Monoclinic BaSe2Te from first principles

BaSe2Te was derived from BaSe2S (Cc) by replacing S by Te.

How was it computed?
Our DFT code relaxed the cell in PBEsol, with our DFT code's soft PAW datasets, plane waves to 420 eV, Gaussian smearing of 0.02 eV. That geometry also served for the hybrid DD-PBE0+SOC (our DFT code). A copy was also relaxed with the hybrid HSE06 (our DFT code).

Computing times, on virtual CPUs of a shared AMD EPYC server
Method | k-points | One run
PBEsol (our DFT code) | 5×5×3 | 78 s on 1 CPU
r2SCAN (VASP) | 5×5×3 | not given
DD-PBE0+SOC (our DFT code) | 3×3×2 | 3.8 min on 4 CPUs
HSE06 (our DFT code) | 3×3×2 | 2.1 min on 1 CPU
HSE06 (PySCF) | 3×3×2 | not given
RPA@r2SCAN (VASP) | n/a | not given
One run is the wall time to compute the 8-atom cell from scratch, at fixed geometry with those k-points, plus any analysis of its bands, orbitals and charges, which differs between methods. One run of DD-PBE0+SOC (our DFT code) leaves out the run for its permittivity. Semilocal runs correct the energies, forces and stresses of HSE06 (our DFT code) for a coarse k-mesh, and a single run's time leaves them out. The RPA's time for a cell covers about twenty starts of its program, on the primitive cell and several k-meshes, which count as one run.

DD-PBE0 is a dielectric-dependent global hybrid on PBE, whose share of exact exchange is 1/ε∞. By the cell's electronic permittivity in r2SCAN, 1/ε∞ is 12.6%. The HSE06 k-mesh is coarse, which can put its gap about 0.05 eV off.

Where are the atoms?
The crystal is monoclinic (Cc). Its primitive cell in extended XYZ format, in Å:
8
Lattice="6.2779 -2.9384 0.0935 6.2779 2.9384 0.0935 -2.0188 0 7.5899" pbc="T T T"
Te 8.581 0.708 3.458
Te 7.572 -0.708 7.253
Se 4.466 -1.02 2.583
Se 3.456 1.02 6.378
Se 7.139 0.962 1.267
Se 6.129 -0.962 5.062
Ba 4.243 -1.886 7.603
Ba 5.252 1.886 3.808

Ba has 6 Se at 3.23 to 3.39 and 2 Te at 3.46 to 3.55 Å.

What does the calculation predict?
Band gap (eV): PBEsol gives 1.42, HSE06 gives 2.27, DD-PBE0+SOC gives 2.11
Formation energy (eV/atom): PBEsol gives −0.946, HSE06 gives −1.093
Volume per atom (Å³): PBEsol gives 35.14, HSE06 gives 38.43
Mean static permittivity: PBEsol gives 18.4
Bulk modulus (GPa): PBEsol gives 18, HSE06 gives 18
Harmonic-mean electron mass (m_e): HSE06 gives 0.545

In PBEsol the gap is indirect; the valence edge is mainly Se p and Te p; the conduction edge is mainly Se p and Te p.

What is known of its stability?
At 0 K, PBEsol finds no imaginary vibration at the zone centre. The RPA's numerical error is about 5 meV per atom in a crystal with a clear gap and 15 in one without, or at times three times that, so it doesn't resolve smaller differences. In RPA@r2SCAN (VASP), at the PBEsol geometry and so with some strain energy, this crystal's formation energy from the elements is −1.087 eV/atom.